Computed properties of Bi2TeO6 (Aea2)

Bi2TeO6 was modelled from Bi2WO6 (Aea2) by replacing W by Te.

We optimised the atoms and lattice with plane-wave r2SCAN in VASP, keeping the symmetry. We then ran the hybrid HSE06 (VASP) on the result. For comparison we relaxed it with PBEsol (VASP) and the machine-learned potential PET-OMat-S.

Computing times, on virtual CPUs of a shared AMD EPYC server
Method | k-points | One run
r2SCAN (VASP) | 4×5×5 | not given
r2SCAN (GPAW) | 4×5×5 | 41 min on 8 CPUs
PBEsol (VASP) | 4×5×5 | not given
MVS (VASP) | 4×5×5 | not given
mBJ (VASP) | 4×5×5 | not given
HSE06 (VASP) | 2×3×3 | not given
PET-OMat-S | n/a | under 1 s on 1 CPU
One run is the wall time to compute the 18-atom cell from scratch, at fixed geometry with those k-points, plus any analysis of its bands, orbitals and charges, which differs between methods.

Spin-orbit coupling is left out of the properties listed below, though the crystal holds Bi and Te.

The crystal is orthorhombic, Aea2 (No. 41), with a = 5.384 Å, b = 16.697 Å, c = 5.394 Å. Its sites are O 8b (0.077, 0.1092, 0.431), 8b (0.253, 0.2484, 0.216), 8b (0.250, 0.4725, 0.186); Te 4a (0, 0, 0.438); Bi 8b (0.488, 0.1727, 0.477). Bi has 6 O at 2.23 to 2.69 Å; Te has 6 O at 1.87 to 1.97 Å.

Property | Method and value
Band gap (eV) | r2SCAN gives 1.97, HSE06 gives 2.75, PBEsol gives 1.28
Formation energy (eV/atom) | r2SCAN gives −1.312, PBEsol gives −1.267
Volume per atom (Å³) | r2SCAN gives 13.47, PBEsol gives 13.53, PET-OMat-S gives 14.12
Harmonic-mean electron mass (m_e) | r2SCAN gives 0.487, PBEsol gives 0.461
Harmonic-mean hole mass (m_e) | r2SCAN gives 2.85, PBEsol gives 2.74

In r2SCAN the gap is nearly direct; the valence edge is mainly O p; the conduction edge is mainly O p and Te s.

At 0 K, PET-OMat-S finds it unstable, with imaginary vibration at the zone centre (down to 47i cm⁻¹).